TiSiO4 (P2/c)

The starting structure is that of TiO2 (I4_1/amd), with 1/2 of the Ti replaced by Si in one ordered arrangement.

We optimised the atoms and lattice with plane-wave PBEsol in Quantum ESPRESSO, keeping the symmetry. For comparison we relaxed it with the machine-learned potential SevenNet-0.

Computing times, on virtual CPUs of a shared server
Method | k-points | One run
PBEsol (Quantum ESPRESSO) | 6×5×6 | 78 s on 4 CPUs
SCAN (VASP) | 6×5×6 | not given
SevenNet-0 | n/a | under 1 s on 1 CPU
One run is the wall time to compute the 12-atom cell from scratch, at fixed geometry with those k-points, plus any analysis of its bands, orbitals and charges, which differs between methods.

{"space_group": "P2/c (No. 13)", "abc_angstrom": [5.159, 5.176, 5.126], "angles": [90, 119.6, 90], "sites": [["O", "4g", 0.2251, 0.6395, 0.1836], ["O", "4g", 0.3037, 0.1159, 0.3415], ["Si", "2f", 0.5, 0.118, 0.75], ["Ti", "2e", 0, 0.3736, 0.25]]}

Ti has 6 O at 1.93 to 1.94 Å; Si has 6 O at 1.78 to 1.82 Å.

At 0 K, PBEsol finds no imaginary vibration at the zone centre.

Method | Formation energy (eV/atom) | Bulk modulus (GPa) | Shear modulus (GPa)
PBEsol | −2.900 | 206 | 97
SevenNet-0 | −2.802 | 205 | 83